Crystal record: Sc3Ni6ZnIn2 (Immm)

This crystal was derived from TiNi2In (Fm-3m) by replacing Ti by Sc, then replacing 33.3% of the In by Zn in an ordered pattern.

Our DFT code relaxed the cell in r2SCAN, with our DFT code's soft PAW datasets, plane waves to 500 eV, Gaussian smearing of 0.1 eV. A copy was also relaxed with the hybrid HSE06 (our DFT code) and PBEsol (our DFT code).

Computing times, on virtual CPUs of a shared AMD EPYC server
Method | k-points | One run
r2SCAN (our DFT code) | 10×10×10 | 2.3 min on 2 CPUs
PBEsol (our DFT code) | 10×10×10 | 1.7 min on 2 CPUs
TM (VASP) | 10×10×10 | not given
r2SCAN+rVV10 (our DFT code) | 10×10×10 | 1.9 min on 2 CPUs
HSE06 (our DFT code) | 10×10×10 | 2.8 min on 16 CPUs
HISS (our DFT code) | 10×10×10 | 3.8 min on 16 CPUs
PBEsol+DMFT (w2dynamics) | 8×8×8 | not given
One run is the wall time to compute the 12-atom cell from scratch, at fixed geometry with those k-points, plus any analysis of its bands, orbitals and charges, which differs between methods. DMFT's k-points and times are for primitive cells, which can have fewer atoms, and one run covers its bands and all the iterations of its loop.

The properties listed below are for a state with no moment on Ni. HSE06 tends to make a metal's bands too wide and its moments too large, so a GGA is often nearer to measurement. The density of states is a broadened average over interpolated bands, and can be 20% or more from the value at the Fermi level itself. A review of the runs doubts the density of states from r2SCAN (our DFT code), PBEsol (our DFT code) and r2SCAN+rVV10 (our DFT code), as the average over energy may be far from the value at the Fermi level itself, and can even change the other way.

The crystal is orthorhombic (Immm). Its primitive cell in extended XYZ format, in Å:
12
Lattice="3.0752 -3.0752 0 0 0 6.132 -6.1546 -3.0793 3.066" pbc="T T T"
Sc -3.07 -6.145 3.066
Sc -3.087 -3.087 6.132
Sc -0.001 -3.077 3.066
Ni -1.478 -4.553 4.666
Ni -1.539 -1.539 1.431
Ni 1.475 -1.6 4.666
Ni 1.475 -1.6 1.466
Ni -1.478 -4.553 7.598
Ni -1.539 -1.539 4.701
Zn -0.001 -3.077 6.132
In -0.01 -0.01 3.066
In -3.068 -3.068 3.066

At 0 K, r2SCAN finds no imaginary vibration at the zone centre, though the machine-learned potential SevenNet-0 finds almost no stiffness against one strain. Its r2SCAN energy of mixing from ScNi2In and ScNi2Zn in the Fm-3m structure is +7 meV/atom.

Property | Method and value
Formation energy (eV/atom) | r2SCAN gives −0.438, HSE06 gives −0.471, PBEsol gives −0.453
Volume per atom (Å³) | r2SCAN gives 14.51, HSE06 gives 14.66, PBEsol gives 14.26
Bulk modulus (GPa) | PBEsol gives 136
Density of states within 0.4 eV of E_F (states/eV per atom) | r2SCAN gives 0.65, HSE06 gives 0.48, PBEsol gives 0.67

It has no band gap in r2SCAN. It has none in HSE06 or HISS either. Dynamical mean-field theory (PBEsol+DMFT in w2dynamics; U = 8.5 eV and J = 0.93 eV on Ni d) describes the paramagnet at 600 K. Such results depend on U and J. The paramagnet is a Fermi liquid. It has a mass enhancement of 1.3 and no large unscreened d moment.